Relaxed structures: Tl3PO4

In Tl3PO4, one P atom in 4 was replaced by Si or Ge. All runs used one cell of 32 atoms, in which the atoms and the lattice relaxed.

Tl3PO4 (P63), relaxed in r2SCAN:
{"group": "P6_3", "cell": {"a": 8.527, "c": 5.088}, "sites": [["O", "2b", "1/3", "2/3", 0.8165], ["O", "6c", 0.1383, 0.6008, 0.413], ["P", "2b", "1/3", "2/3", 0.5088], ["Tl", "6c", 0.0904, 0.731, 0.996]]}

Tl3PO4 (P63), relaxed in PBEsol:
{"group": "P6_3", "cell": {"a": 8.426, "c": 5.07}, "sites": [["O", "2b", "1/3", "2/3", 0.6788], ["O", "6c", 0.1358, 0.5305, 0.0851], ["P", "2b", "1/3", "2/3", 0.9896], ["Tl", "6c", 0.0877, 0.3558, 0.5081]]}

Tl3PO4 (P63), relaxed in r2SCAN+SOC:
{"group": "P6_3", "cell": {"a": 8.509, "c": 5.071}, "sites": [["O", "2b", "1/3", "2/3", 0.8165], ["O", "6c", 0.1375, 0.5983, 0.4112], ["P", "2b", "1/3", "2/3", 0.5079], ["Tl", "6c", 0.0911, 0.7323, 0.998]]}

Si substituting for P in Tl3PO4 (P63), 1 in 4, relaxed in r2SCAN:
{"group": "P3", "cell": {"a": 8.491, "c": 10.031}, "sites": [["O", "1b", "1/3", "2/3", 0.0824], ["O", "1b", "1/3", "2/3", 0.5889], ["O", "1c", "2/3", "1/3", 0.342], ["O", "1c", "2/3", "1/3", 0.8378], ["O", "3d", 0.1249, 0.5343, 0.2978], ["O", "3d", 0.1367, 0.541, 0.7934], ["O", "3d", 0.5339, 0.3956, 0.042], ["O", "3d", 0.5371, 0.3994, 0.5464], ["P", "1b", "1/3", "2/3", 0.7447], ["P", "1c", "2/3", "1/3", 0.4979], ["P", "1c", "2/3", "1/3", 0.9936], ["Si", "1b", "1/3", "2/3", 0.2472], ["Tl", "3d", 0.0888, 0.3598, 0.4942], ["Tl", "3d", 0.0932, 0.365, 0.0064], ["Tl", "3d", 0.3526, 0.2641, 0.7524], ["Tl", "3d", 0.3583, 0.2734, 0.2545]]}

Si substituting for P in Tl3PO4 (P63), 1 in 4, relaxed in PBEsol:
{"group": "P3", "cell": {"a": 8.398, "c": 9.978}, "sites": [["O", "1b", "1/3", "2/3", 0.08], ["O", "1b", "1/3", "2/3", 0.5867], ["O", "1c", "2/3", "1/3", 0.3399], ["O", "1c", "2/3", "1/3", 0.8355], ["O", "3d", 0.1219, 0.5283, 0.2968], ["O", "3d", 0.1339, 0.5361, 0.7931], ["O", "3d", 0.5288, 0.3931, 0.0415], ["O", "3d", 0.5325, 0.3976, 0.5461], ["P", "1b", "1/3", "2/3", 0.7444], ["P", "1c", "2/3", "1/3", 0.4976], ["P", "1c", "2/3", "1/3", 0.993], ["Si", "1b", "1/3", "2/3", 0.2467], ["Tl", "3d", 0.0874, 0.3562, 0.4956], ["Tl", "3d", 0.0914, 0.3616, 0.0079], ["Tl", "3d", 0.349, 0.2621, 0.7538], ["Tl", "3d", 0.3551, 0.2715, 0.2558]]}

Si substituting for P in Tl3PO4 (P63), 1 in 4, relaxed in r2SCAN+SOC:
{"group": "P3", "cell": {"a": 8.468, "c": 9.988}, "sites": [["O", "1b", "1/3", "2/3", 0.0819], ["O", "1b", "1/3", "2/3", 0.5884], ["O", "1c", "2/3", "1/3", 0.3417], ["O", "1c", "2/3", "1/3", 0.8376], ["O", "3d", 0.1241, 0.5352, 0.2985], ["O", "3d", 0.136, 0.5419, 0.7939], ["O", "3d", 0.535, 0.3976, 0.0427], ["O", "3d", 0.5376, 0.4007, 0.5471], ["P", "1b", "1/3", "2/3", 0.7449], ["P", "1c", "2/3", "1/3", 0.4983], ["P", "1c", "2/3", "1/3", 0.994], ["Si", "1b", "1/3", "2/3", 0.2475], ["Tl", "3d", 0.0886, 0.3589, 0.4934], ["Tl", "3d", 0.0935, 0.3642, 0.0057], ["Tl", "3d", 0.3515, 0.263, 0.7519], ["Tl", "3d", 0.3572, 0.2726, 0.2541]]}

Ge substituting for P in Tl3PO4 (P63), 1 in 4, relaxed in r2SCAN:
{"group": "P3", "cell": {"a": 8.529, "c": 10.084}, "sites": [["Ge", "1b", "1/3", "2/3", 0.2491], ["O", "1b", "1/3", "2/3", 0.0726], ["O", "1b", "1/3", "2/3", 0.5866], ["O", "1c", "2/3", "1/3", 0.345], ["O", "1c", "2/3", "1/3", 0.838], ["O", "3d", 0.1103, 0.5198, 0.301], ["O", "3d", 0.1375, 0.5409, 0.79], ["O", "3d", 0.5342, 0.3949, 0.0412], ["O", "3d", 0.5385, 0.4, 0.5485], ["P", "1b", "1/3", "2/3", 0.7417], ["P", "1c", "2/3", "1/3", 0.5], ["P", "1c", "2/3", "1/3", 0.9931], ["Tl", "3d", 0.0853, 0.3568, 0.4991], ["Tl", "3d", 0.0915, 0.3655, 0.0025], ["Tl", "3d", 0.3546, 0.2663, 0.7528], ["Tl", "3d", 0.3611, 0.2728, 0.2547]]}

Ge substituting for P in Tl3PO4 (P63), 1 in 4, relaxed in PBEsol:
{"group": "P3", "cell": {"a": 8.434, "c": 10.036}, "sites": [["Ge", "1b", "1/3", "2/3", 0.249], ["O", "1b", "1/3", "2/3", 0.0705], ["O", "1b", "1/3", "2/3", 0.5845], ["O", "1c", "2/3", "1/3", 0.343], ["O", "1c", "2/3", "1/3", 0.8358], ["O", "3d", 0.1072, 0.5127, 0.2998], ["O", "3d", 0.1346, 0.5367, 0.7897], ["O", "3d", 0.5299, 0.3934, 0.0407], ["O", "3d", 0.5337, 0.3979, 0.5483], ["P", "1b", "1/3", "2/3", 0.7414], ["P", "1c", "2/3", "1/3", 0.4997], ["P", "1c", "2/3", "1/3", 0.9925], ["Tl", "3d", 0.0841, 0.3532, 0.501], ["Tl", "3d", 0.0905, 0.3621, 0.0037], ["Tl", "3d", 0.3505, 0.2634, 0.7542], ["Tl", "3d", 0.3582, 0.2711, 0.2558]]}

Ge substituting for P in Tl3PO4 (P63), 1 in 4, relaxed in r2SCAN+SOC:
{"group": "P3", "cell": {"a": 8.506, "c": 10.044}, "sites": [["Ge", "1b", "1/3", "2/3", 0.2494], ["O", "1b", "1/3", "2/3", 0.0723], ["O", "1b", "1/3", "2/3", 0.5862], ["O", "1c", "2/3", "1/3", 0.3449], ["O", "1c", "2/3", "1/3", 0.8378], ["O", "3d", 0.1096, 0.5212, 0.3019], ["O", "3d", 0.1368, 0.5421, 0.7905], ["O", "3d", 0.5357, 0.3974, 0.0419], ["O", "3d", 0.5393, 0.4015, 0.5494], ["P", "1b", "1/3", "2/3", 0.7418], ["P", "1c", "2/3", "1/3", 0.5005], ["P", "1c", "2/3", "1/3", 0.9934], ["Tl", "3d", 0.0851, 0.3558, 0.4983], ["Tl", "3d", 0.0923, 0.3646, 0.0016], ["Tl", "3d", 0.3531, 0.2649, 0.7522], ["Tl", "3d", 0.3602, 0.2717, 0.2541]]}
